Relaxed structures: KHgCl3

In KHgCl3, every Hg atom was replaced by Mg, Ni or Zn. Each began in the structure of KHgCl3, and the atoms and the lattice relaxed within its symmetry.

KHgCl3 (Pm-3m), unstable to distortion according to a learned potential, relaxed in SCAN+rVV10 (VASP):
{"group": "Pm-3m", "cell": {"a": 5.236}, "sites": [["Cl", "3c", 0, 0.5, 0.5], ["Hg", "1b", 0.5, 0.5, 0.5], ["K", "1a", 0, 0, 0]]}

KMgCl3 (Pm-3m), unstable to distortion according to a learned potential, relaxed in r2SCAN (our DFT code):
{"group": "Pm-3m", "cell": {"a": 4.967}, "sites": [["Cl", "3c", 0, 0.5, 0.5], ["K", "1a", 0, 0, 0], ["Mg", "1b", 0.5, 0.5, 0.5]]}

KMgCl3 (Pm-3m), unstable to distortion according to a learned potential, relaxed in SCAN+rVV10 (VASP):
{"group": "Pm-3m", "cell": {"a": 4.918}, "sites": [["Cl", "3c", 0, 0.5, 0.5], ["K", "1a", 0, 0, 0], ["Mg", "1b", 0.5, 0.5, 0.5]]}

KMgCl3 (Pm-3m), unstable to distortion according to a learned potential, relaxed in HSE06 (our DFT code):
{"group": "Pm-3m", "cell": {"a": 4.986}, "sites": [["Cl", "3c", 0, 0.5, 0.5], ["K", "1a", 0, 0, 0], ["Mg", "1b", 0.5, 0.5, 0.5]]}

KNiCl3 (Pm-3m), not the ground state, relaxed in PBEsol (our DFT code) (doubtful):
{"group": "Pm-3m", "cell": {"a": 4.664}, "sites": [["Cl", "3c", 0, 0.5, 0.5], ["K", "1a", 0, 0, 0], ["Ni", "1b", 0.5, 0.5, 0.5]]}

KNiCl3 (Pm-3m), not the ground state, relaxed in SCAN+rVV10 (VASP) (doubtful):
{"group": "Pm-3m", "cell": {"a": 4.691}, "sites": [["Cl", "3c", 0, 0.5, 0.5], ["K", "1a", 0, 0, 0], ["Ni", "1b", 0.5, 0.5, 0.5]]}

KNiCl3 (Pm-3m), not the ground state, relaxed in HSE06 (our DFT code) (doubtful):
{"group": "Pm-3m", "cell": {"a": 4.73}, "sites": [["Cl", "3c", 0, 0.5, 0.5], ["K", "1a", 0, 0, 0], ["Ni", "1b", 0.5, 0.5, 0.5]]}

KZnCl3 (Pm-3m), unstable to distortion according to a learned potential, relaxed in r2SCAN (our DFT code):
{"group": "Pm-3m", "cell": {"a": 4.902}, "sites": [["Cl", "3c", 0, 0.5, 0.5], ["K", "1a", 0, 0, 0], ["Zn", "1b", 0.5, 0.5, 0.5]]}

KZnCl3 (Pm-3m), unstable to distortion according to a learned potential, relaxed in PBEsol (our DFT code):
{"group": "Pm-3m", "cell": {"a": 4.867}, "sites": [["Cl", "3c", 0, 0.5, 0.5], ["K", "1a", 0, 0, 0], ["Zn", "1b", 0.5, 0.5, 0.5]]}

KZnCl3 (Pm-3m), unstable to distortion according to a learned potential, relaxed in SCAN+rVV10 (VASP):
{"group": "Pm-3m", "cell": {"a": 4.854}, "sites": [["Cl", "3c", 0, 0.5, 0.5], ["K", "1a", 0, 0, 0], ["Zn", "1b", 0.5, 0.5, 0.5]]}

KZnCl3 (Pm-3m), unstable to distortion according to a learned potential, relaxed in HSE06 (our DFT code):
{"group": "Pm-3m", "cell": {"a": 4.934}, "sites": [["Cl", "3c", 0, 0.5, 0.5], ["K", "1a", 0, 0, 0], ["Zn", "1b", 0.5, 0.5, 0.5]]}

KNiCl3 (Pm-3m), held on the lattice of KHgCl3, spin-polarized, relaxed in r2SCAN (our DFT code):
{"group": "Pm-3m", "cell": {"a": 5.269}, "sites": [["Cl", "3c", 0, 0.5, 0.5], ["K", "1a", 0, 0, 0], ["Ni", "1b", 0.5, 0.5, 0.5]]}

KNiCl3 (Pm-3m), held on the lattice of KHgCl3, spin-polarized, relaxed in PBEsol (our DFT code):
{"group": "Pm-3m", "cell": {"a": 5.225}, "sites": [["Cl", "3c", 0, 0.5, 0.5], ["K", "1a", 0, 0, 0], ["Ni", "1b", 0.5, 0.5, 0.5]]}

KNiCl3 (Pm-3m), held on the lattice of KHgCl3, spin-polarized, relaxed in SCAN+rVV10 (VASP):
{"group": "Pm-3m", "cell": {"a": 5.236}, "sites": [["Cl", "3c", 0, 0.5, 0.5], ["K", "1a", 0, 0, 0], ["Ni", "1b", 0.5, 0.5, 0.5]]}

KNiCl3 (Pm-3m), held on the lattice of KHgCl3, spin-polarized, relaxed in HSE06 (our DFT code):
{"group": "Pm-3m", "cell": {"a": 5.284}, "sites": [["Cl", "3c", 0, 0.5, 0.5], ["K", "1a", 0, 0, 0], ["Ni", "1b", 0.5, 0.5, 0.5]]}
